Crystal record: Ag7Ni2 (I4/mmm)

Ag7Ni2 was modelled from Ag7Cu2 (I4/mmm) by replacing Cu by Ni.

VASP relaxed the cell in r2SCAN, with PBE PAW potentials (Ni, Ag), a 500 eV cutoff, Gaussian smearing of 0.1 eV. A copy was also relaxed with PBEsol (VASP) and the machine-learned potential PET-OMat-S.

Computing times, on virtual CPUs of a shared Intel Xeon server
Method | k-points | One run
r2SCAN (VASP) | 11×11×11 | 3.2 min on 16 CPUs
PBEsol (VASP) | 11×11×11 | 2.3 min on 4 CPUs
PET-OMat-S | n/a | under 1 s on 1 CPU
One run is the wall time to compute the 9-atom cell from scratch, at fixed geometry with those k-points, plus any analysis of its bands, orbitals and charges, which differs between methods.

In a related crystal, the density of states at E_F still moved on a denser k-mesh. The properties listed below are for a state with no moment on Ni. The density of states is a broadened average over interpolated bands, and can be 20% or more from the value at the Fermi level itself.

data_Ag7Ni2
_symmetry_space_group_name_H-M 'I4/mmm'
_symmetry_Int_Tables_number 139
_cell_length_a 2.858
_cell_length_b 2.858
_cell_length_c 34.623
_cell_angle_alpha 90
_cell_angle_beta 90
_cell_angle_gamma 90
loop_
_atom_site_label
_atom_site_fract_x
_atom_site_fract_y
_atom_site_fract_z
Ni1 0 0 0.1098
Ag1 0 0 0
Ag2 0 0 0.2197
Ag3 0 0 0.3408
Ag4 0 0 0.4397

At 0 K, PET-OMat-S finds no imaginary vibration in a supercell of 36 atoms. In r2SCAN it is unstable against its elements.

Formation energy (eV/atom): r2SCAN gives 0.147, PBEsol gives 0.120, PET-OMat-S gives 0.119
Volume per atom (Å³): r2SCAN gives 15.71, PBEsol gives 15.19, PET-OMat-S gives 16.12
Bulk modulus (GPa): PET-OMat-S gives 103
Density of states at E_F (states/eV per atom): r2SCAN gives 0.53, PBEsol gives 0.57

It has no band gap in r2SCAN, and the states at the Fermi level are mainly Ni d.